Relaxed structures: Ti2Sn

Biaxial strain was applied to Ti2Sn in the (0001) plane. Positive strain is tensile. The atoms and the rest of the lattice relaxed, so that the only stress is the imposed one.

Ti2Sn (P63/mmc), -1% biaxial strain in the (0001) plane, relaxed in PBEsol (VASP):
{"group": "P6_3/mmc", "cell": {"a": 4.644, "c": 5.586}, "sites": [["Sn", "2c", "1/3", "2/3", 0.25], ["Ti", "2a", 0, 0, 0], ["Ti", "2d", "1/3", "2/3", 0.75]]}

Ti2Sn (P63/mmc), -0.5% biaxial strain in the (0001) plane, relaxed in PBEsol (VASP):
{"group": "P6_3/mmc", "cell": {"a": 4.668, "c": 5.576}, "sites": [["Sn", "2c", "1/3", "2/3", 0.25], ["Ti", "2a", 0, 0, 0], ["Ti", "2d", "1/3", "2/3", 0.75]]}

Ti2Sn (P63/mmc), +0.5% biaxial strain in the (0001) plane, relaxed in PBEsol (VASP):
{"group": "P6_3/mmc", "cell": {"a": 4.715, "c": 5.557}, "sites": [["Sn", "2c", "1/3", "2/3", 0.25], ["Ti", "2a", 0, 0, 0], ["Ti", "2d", "1/3", "2/3", 0.75]]}

Ti2Sn (P63/mmc), +1% biaxial strain in the (0001) plane, relaxed in PBEsol (VASP):
{"group": "P6_3/mmc", "cell": {"a": 4.738, "c": 5.548}, "sites": [["Sn", "2c", "1/3", "2/3", 0.25], ["Ti", "2a", 0, 0, 0], ["Ti", "2d", "1/3", "2/3", 0.75]]}

Ti2Sn (P63/mmc), +1% biaxial strain in the (0001) plane, other dimensions held, relaxed in PBEsol (VASP):
{"group": "P6_3/mmc", "cell": {"a": 4.738, "c": 5.566}, "sites": [["Sn", "2c", "1/3", "2/3", 0.25], ["Ti", "2a", 0, 0, 0], ["Ti", "2d", "1/3", "2/3", 0.75]]}
